Relaxed structures: ErHfC4

Biaxial strain was applied to ErHfC4 in the (010) plane. Positive strain is tensile. Indices refer to the conventional cell of the ordered crystal (Pmmm). The atoms and the rest of the lattice relaxed, so that the only stress is the imposed one.

ErHfC4 (Pmmm), +0.5% biaxial strain in the (010) plane, spin-polarized, relaxed in PBEsol (VASP):
{"group": "Pmmm", "cell": {"a": 2.719, "b": 3.619, "c": 6.166}, "sites": [["C", "2r", 0, 0.5, 0.374], ["C", "2t", 0.5, 0.5, 0.2488], ["Er", "1a", 0, 0, 0], ["Hf", "1d", 0.5, 0, 0.5]]}

ErHfC4 (Pmmm), +1% biaxial strain in the (010) plane, spin-polarized, relaxed in PBEsol (VASP):
{"group": "Pmmm", "cell": {"a": 2.733, "b": 3.608, "c": 6.197}, "sites": [["C", "2r", 0, 0.5, 0.3743], ["C", "2t", 0.5, 0.5, 0.2494], ["Er", "1a", 0, 0, 0], ["Hf", "1d", 0.5, 0, 0.5]]}

ErHfC4 (Pmmm), +1.5% biaxial strain in the (010) plane, spin-polarized, relaxed in PBEsol (VASP):
{"group": "Pmmm", "cell": {"a": 2.746, "b": 3.598, "c": 6.227}, "sites": [["C", "2r", 0, 0.5, 0.3746], ["C", "2t", 0.5, 0.5, 0.25], ["Er", "1a", 0, 0, 0], ["Hf", "1d", 0.5, 0, 0.5]]}

ErHfC4 (Pmmm), +1.5% biaxial strain in the (010) plane, other dimensions held, spin-polarized, relaxed in PBEsol (VASP):
{"group": "Pmmm", "cell": {"a": 2.746, "b": 3.628, "c": 6.227}, "sites": [["C", "2r", 0, 0.5, 0.3753], ["C", "2t", 0.5, 0.5, 0.2508], ["Er", "1a", 0, 0, 0], ["Hf", "1d", 0.5, 0, 0.5]]}
